Relaxed structures: TiWN2

Hydrostatic pressure was applied to TiWN2. The atoms and the lattice relaxed at each pressure.

TiWN2 (R-3m), at 4.5 GPa, relaxed in PBE (VASP):
{"group": "R-3m", "cell": {"a": 2.993, "c": 15.124}, "sites": [["N", "6c", 0, 0, 0.2539], ["Ti", "3a", 0, 0, 0], ["W", "3b", 0, 0, 0.5]]}
